Monoclinic SrMgZnN2 from first principles

SrMgZnN2 was built from SrMg2N2 (P-3m1) by making a 2 + 2 superlattice of Mg and Zn (11-20) planes (on the ordered crystal's own axes).

We optimised the atoms and lattice with plane-wave PBE in Quantum ESPRESSO, keeping the symmetry. We then ran the hybrid HSE06@PBE (GPAW) on the result. For comparison we relaxed it with the machine-learned potential PET-OMat-S.

Computing times, on virtual CPUs of a shared server
Method | k-points | One run
PBE (Quantum ESPRESSO) | 3×3×3 | 2.8 min on 4 CPUs
HSE06@PBE (GPAW) | 2×2×2 | not given
PET-OMat-S | n/a | under 1 s on 1 CPU
One run is the wall time to compute the 20-atom cell from scratch, at fixed geometry with those k-points, plus any analysis of its bands, orbitals and charges, which differs between methods.

data_SrMgZnN2
_symmetry_space_group_name_H-M 'P2/c'
_symmetry_Int_Tables_number 13
_cell_length_a 6.337
_cell_length_b 7.192
_cell_length_c 6.226
_cell_angle_alpha 90
_cell_angle_beta 90.13
_cell_angle_gamma 90
loop_
_atom_site_label
_atom_site_fract_x
_atom_site_fract_y
_atom_site_fract_z
N1 0.2273 0.6242 0.4164
N2 0.2199 0.1247 0.4161
Zn1 0.1342 0.6215 0.0853
Mg1 0.1269 0.1295 0.0806
Sr1 0.5 0.3776 0.25
Sr2 0.5 0.1277 0.75

Property | Method and value
Band gap (eV) | PBE gives 1.09, HSE06@PBE gives 2.19
Formation energy (eV/atom) | PBE gives −0.490, PET-OMat-S gives −0.535
Volume per atom (Å³) | PBE gives 14.19, PET-OMat-S gives 14.25
Bulk modulus (GPa) | PET-OMat-S gives 100
Harmonic-mean electron mass (m_e) | PBE gives 0.152
Harmonic-mean hole mass (m_e) | PBE gives 0.37

In PBE the gap is direct in this ordered cell; the valence edge is mainly N p.

At 0 K, PET-OMat-S finds no imaginary vibration in a supercell of 80 atoms.